Relaxed structures: TiVMo2O6

In TiVMo2O6, every V atom was replaced by Nb or Ta. Each began in the structure of TiVMo2O6, and the atoms and the lattice relaxed within its symmetry.

TiNbMo2O6 (R3), spin-polarized, relaxed in PBEsol (VASP) (doubtful):
{"group": "R3", "cell": {"a": 4.822, "c": 15.85}, "sites": [["Mo", "3a", 0, 0, 0.1874], ["Mo", "3a", 0, 0, 0.6865], ["Nb", "3a", 0, 0, 0.5122], ["O", "9b", 0.0005, 0.3337, 0.269], ["O", "9b", 0.0102, 0.6723, 0.7649], ["Ti", "3a", 0, 0, 0.0114]]}

TiTaMo2O6 (R3), relaxed in PBEsol (VASP):
{"group": "R3", "cell": {"a": 4.813, "c": 15.939}, "sites": [["Mo", "3a", 0, 0, 0.3132], ["Mo", "3a", 0, 0, 0.8129], ["O", "9b", 0.0022, 0.6724, 0.9012], ["O", "9b", 0.0043, 0.3366, 0.0651], ["Ta", "3a", 0, 0, 0.4878], ["Ti", "3a", 0, 0, 0.988]]}

TiNbMo2O6 (R3), held on the lattice of TiVMo2O6, spin-polarized, relaxed in r2SCAN (VASP):
{"group": "R3", "cell": {"a": 4.899, "c": 15.145}, "sites": [["Mo", "3a", 0, 0, 0.3123], ["Mo", "3a", 0, 0, 0.811], ["Nb", "3a", 0, 0, 0.4882], ["O", "9b", 0.0093, 0.6695, 0.5702], ["O", "9b", 0.0128, 0.3453, 0.7298], ["Ti", "3a", 0, 0, 0.9893]]}

TiNbMo2O6 (R3), held on the lattice of TiVMo2O6, spin-polarized, relaxed in PBEsol (VASP) (doubtful):
{"group": "R3", "cell": {"a": 4.795, "c": 15.36}, "sites": [["Mo", "3a", 0, 0, 0.1874], ["Mo", "3a", 0, 0, 0.6862], ["Nb", "3a", 0, 0, 0.5123], ["O", "9b", 0.0004, 0.3394, 0.6023], ["O", "9b", 0.0073, 0.6727, 0.765], ["Ti", "3a", 0, 0, 0.0113]]}
